Relaxed structures: In4GeSb2S

In In4GeSb2S, every Sb atom was replaced by P or Bi. Each began in the structure of In4GeSb2S, and the atoms and the lattice relaxed within its symmetry.

In4GeSb2S (I-42m), relaxed in mBEEF (VASP):
{"group": "I-42m", "cell": {"a": 6.321, "c": 12.671}, "sites": [["Ge", "2a", 0, 0, 0], ["In", "8i", 0.2456, 0.2456, 0.883], ["S", "2b", 0, 0, 0.5], ["Sb", "4d", 0, 0.5, 0.25]]}

In4GeP2S (I-42m), relaxed in PBEsol (our DFT code):
{"group": "I-42m", "cell": {"a": 5.927, "c": 12.014}, "sites": [["Ge", "2a", 0, 0, 0], ["In", "8i", 0.2463, 0.2463, 0.8719], ["P", "4d", 0, 0.5, 0.25], ["S", "2b", 0, 0, 0.5]]}

In4GeP2S (I-42m), relaxed in mBEEF (VASP):
{"group": "I-42m", "cell": {"a": 5.967, "c": 12.097}, "sites": [["Ge", "2a", 0, 0, 0], ["In", "8i", 0.2447, 0.2447, 0.872], ["P", "4d", 0, 0.5, 0.25], ["S", "2b", 0, 0, 0.5]]}

In4GeP2S (I-42m), relaxed in HSE06 (our DFT code):
{"group": "I-42m", "cell": {"a": 5.954, "c": 12.071}, "sites": [["Ge", "2a", 0, 0, 0], ["In", "8i", 0.2457, 0.2457, 0.8718], ["P", "4d", 0, 0.5, 0.25], ["S", "2b", 0, 0, 0.5]]}

In4GeBi2S (I-42m), relaxed in PBEsol (our DFT code):
{"group": "I-42m", "cell": {"a": 6.364, "c": 12.839}, "sites": [["Bi", "4d", 0, 0.5, 0.25], ["Ge", "2a", 0, 0, 0], ["In", "8i", 0.2485, 0.2485, 0.8881], ["S", "2b", 0, 0, 0.5]]}

In4GeBi2S (I-42m), relaxed in mBEEF (VASP):
{"group": "I-42m", "cell": {"a": 6.39, "c": 12.963}, "sites": [["Bi", "4d", 0, 0.5, 0.25], ["Ge", "2a", 0, 0, 0], ["In", "8i", 0.2466, 0.2466, 0.8867], ["S", "2b", 0, 0, 0.5]]}

In4GeBi2S (I-42m), relaxed in HSE06 (VASP):
{"group": "I-42m", "cell": {"a": 6.391, "c": 12.913}, "sites": [["Bi", "4d", 0, 0.5, 0.25], ["Ge", "2a", 0, 0, 0], ["In", "8i", 0.2473, 0.2473, 0.8873], ["S", "2b", 0, 0, 0.5]]}

In4GeBi2S (I-42m), held on the lattice of In4GeSb2S, relaxed in r2SCAN (our DFT code):
{"group": "I-42m", "cell": {"a": 6.308, "c": 12.666}, "sites": [["Bi", "4d", 0, 0.5, 0.25], ["Ge", "2a", 0, 0, 0], ["In", "8i", 0.2477, 0.2477, 0.8882], ["S", "2b", 0, 0, 0.5]]}

In4GeBi2S (I-42m), held on the lattice of In4GeSb2S, relaxed in PBEsol (our DFT code):
{"group": "I-42m", "cell": {"a": 6.277, "c": 12.588}, "sites": [["Bi", "4d", 0, 0.5, 0.25], ["Ge", "2a", 0, 0, 0], ["In", "8i", 0.2489, 0.2489, 0.8886], ["S", "2b", 0, 0, 0.5]]}

In4GeBi2S (I-42m), held on the lattice of In4GeSb2S, relaxed in mBEEF (VASP):
{"group": "I-42m", "cell": {"a": 6.321, "c": 12.675}, "sites": [["Bi", "4d", 0, 0.5, 0.25], ["Ge", "2a", 0, 0, 0], ["In", "8i", 0.2479, 0.2479, 0.8872], ["S", "2b", 0, 0, 0.5]]}

In4GeBi2S (I-42m), held on the lattice of In4GeSb2S, relaxed in HSE06 (VASP):
{"group": "I-42m", "cell": {"a": 6.294, "c": 12.681}, "sites": [["Bi", "4d", 0, 0.5, 0.25], ["Ge", "2a", 0, 0, 0], ["In", "8i", 0.248, 0.248, 0.8879], ["S", "2b", 0, 0, 0.5]]}
